Relaxed structures: HfMoN2

One point defect at a time was put into HfMoN2: N vacancy (next to 3 Hf and 2 Mo); Hf vacancy. The perfect cell has 32 atoms. Its lattice was held, and the atoms relaxed.

A neutral N vacancy (next to 3 Hf and 2 Mo) in HfMoN2 (P-6m2), 32-atom cell, relaxed in PBEsol (VASP):
{"group": "P-6m2", "cell": {"a": 7.213, "c": 8.763}, "sites": [["Hf", "1e", "2/3", "1/3", 0], ["Hf", "1f", "2/3", "1/3", 0.5], ["Hf", "3j", 0.1576, 0.3153, 0], ["Hf", "3k", 0.1667, 0.3334, 0.5], ["Mo", "2g", 0, 0, 0.2536], ["Mo", "6n", 0.5011, 0.0022, 0.2484], ["N", "1b", 0, 0, 0.5], ["N", "2i", "2/3", "1/3", 0.2492], ["N", "3j", 0.0111, 0.5056, 0], ["N", "3k", 0.0008, 0.5004, 0.5], ["N", "6n", 0.1657, 0.3314, 0.2491]]}

A neutral Hf vacancy in HfMoN2 (P-6m2), 32-atom cell, relaxed in PBEsol (VASP):
{"group": "P-6m2", "cell": {"a": 7.213, "c": 8.763}, "sites": [["Hf", "1b", 0, 0, 0.5], ["Hf", "3j", 0.0012, 0.5006, 0], ["Hf", "3k", 0.0008, 0.5004, 0.5], ["Mo", "2h", "1/3", "2/3", 0.2522], ["Mo", "6n", 0.3156, 0.1578, 0.2397], ["N", "1c", "1/3", "2/3", 0], ["N", "1d", "1/3", "2/3", 0.5], ["N", "2g", 0, 0, 0.2398], ["N", "3j", 0.3359, 0.1679, 0], ["N", "3k", 0.3354, 0.1677, 0.5], ["N", "6n", 0.5047, 0.0095, 0.2495]]}
